Relaxed structures: Mg3Zn2O5

In Mg3Zn2O5, every O atom was replaced by S or Se. Each began in the structure of Mg3Zn2O5, and the atoms and the lattice relaxed within its symmetry.

Mg3Zn2O5 (C2/m), relaxed in MS0 (VASP):
{"group": "C2/m", "cell": {"a": 9.947, "b": 2.998, "c": 7.331, "beta": 119.63}, "sites": [["Mg", "2b", 0, 0.5, 0], ["Mg", "4i", 0.1961, 0.5, 0.7983], ["O", "2d", 0, 0.5, 0.5], ["O", "4i", 0.1017, 0, 0.9038], ["O", "4i", 0.2016, 0.5, 0.2937], ["Zn", "4i", 0.1022, 0, 0.3998]]}

Mg3Zn2S5 (C2/m), unstable to distortion according to a learned potential, relaxed in r2SCAN (our DFT code):
{"group": "C2/m", "cell": {"a": 12.073, "b": 3.642, "c": 8.914, "beta": 119.42}, "sites": [["Mg", "2b", 0, 0.5, 0], ["Mg", "4i", 0.1993, 0.5, 0.7973], ["S", "2d", 0, 0.5, 0.5], ["S", "4i", 0.0984, 0, 0.8972], ["S", "4i", 0.1998, 0.5, 0.3065], ["Zn", "4i", 0.1007, 0, 0.4015]]}

Mg3Zn2Se5 (C2/m), unstable to distortion according to a learned potential, relaxed in r2SCAN (our DFT code):
{"group": "C2/m", "cell": {"a": 12.689, "b": 3.827, "c": 9.375, "beta": 119.42}, "sites": [["Mg", "2b", 0, 0.5, 0], ["Mg", "4i", 0.1999, 0.5, 0.7979], ["Se", "2d", 0, 0.5, 0.5], ["Se", "4i", 0.098, 0, 0.8964], ["Se", "4i", 0.1998, 0.5, 0.3074], ["Zn", "4i", 0.1008, 0, 0.4025]]}

Mg3Zn2Se5 (C2/m), unstable to distortion according to a learned potential, relaxed in MS0 (VASP):
{"group": "C2/m", "cell": {"a": 12.684, "b": 3.829, "c": 9.364, "beta": 119.37}, "sites": [["Mg", "2b", 0, 0.5, 0], ["Mg", "4i", 0.2001, 0.5, 0.7977], ["Se", "2d", 0, 0.5, 0.5], ["Se", "4i", 0.0981, 0, 0.8964], ["Se", "4i", 0.1999, 0.5, 0.307], ["Zn", "4i", 0.0997, 0, 0.4031]]}
